Computed properties of ZrRhNiGa (F-43m)

This crystal was derived from ZrRhNiIn (F-43m) by replacing In by Ga.

Method
r2SCAN: meta-GGA DFT (our DFT code), gave the structure
HSE06: hybrid DFT (our DFT code), relaxed for itself
PBEsol: plane-wave DFT (our DFT code), relaxed for itself

Computing times, on virtual CPUs of a shared AMD EPYC server
Method | k-points | One run
r2SCAN (our DFT code) | 10×10×10 | 27 s on 1 CPU
r2SCAN (GPAW) | 10×10×10 | not given
PBEsol (our DFT code) | 10×10×10 | 20 s on 1 CPU
r2SCAN-L (VASP) | 10×10×10 | not given
r2SCAN+rVV10 (our DFT code) | 10×10×10 | 22 s on 1 CPU
HSE06 (our DFT code) | 8×8×8 | 69 s on 4 CPUs
RPA@r2SCAN (VASP) | n/a | not given
One run is the wall time to compute the 4-atom cell from scratch, at fixed geometry with those k-points, plus any analysis of its bands, orbitals and charges, which differs between methods. The RPA's time for a cell covers about twenty starts of its program, on the primitive cell and several k-meshes, which count as one run.

A machine-learned potential finds that this structure, once disturbed, distorts and gains at least 17 meV per atom. The properties listed below are for a state with no moment on Ni. HSE06 tends to make a metal's bands too wide and its moments too large, so a GGA is often nearer to measurement. The density of states is a broadened average over interpolated bands, and can be 20% or more from the value at the Fermi level itself. The k-mesh alone can make changes of about 3% in the density of states, so its trend here is hardly resolved.

Structure
The crystal is cubic (F-43m). Its primitive cell in POSCAR format:
ZrRhNiGa
1.0
0 3.0998 3.0998
3.0998 0 3.0998
3.0998 3.0998 0
Ni Zr Rh Ga
1 1 1 1
Direct
0.75 0.75 0.75
0 0 0
0.25 0.25 0.25
0.5 0.5 0.5

Properties
Property | r2SCAN | HSE06 | PBEsol
Formation energy (eV/atom) | −0.681 | −0.777 | −0.667
Volume per atom (Å³) | 14.89 | 14.85 | 14.66
Bulk modulus (GPa) | n/a | n/a | 183
Density of states at E_F (states/eV per atom) | 0.72 | 0.58 | 0.75
Shear modulus (GPa) | n/a | n/a | 21
Highest phonon at Γ (cm⁻¹) | n/a | 212 | 213

It has no band gap in r2SCAN. It has none in HSE06 either.

Stability
At 0 K, PBEsol finds no imaginary vibration at the zone centre, though HSE06 finds it unstable against strain. The RPA's numerical error is about 5 meV per atom in a crystal with a clear gap and 15 in one without, or at times three times that, so it doesn't resolve smaller differences. Its formation energies count from magnetic elements whose own energies can be 0.1 to 0.2 eV per atom off. In RPA@r2SCAN (VASP), at the r2SCAN geometry, this crystal's formation energy from the elements is −0.682 eV/atom.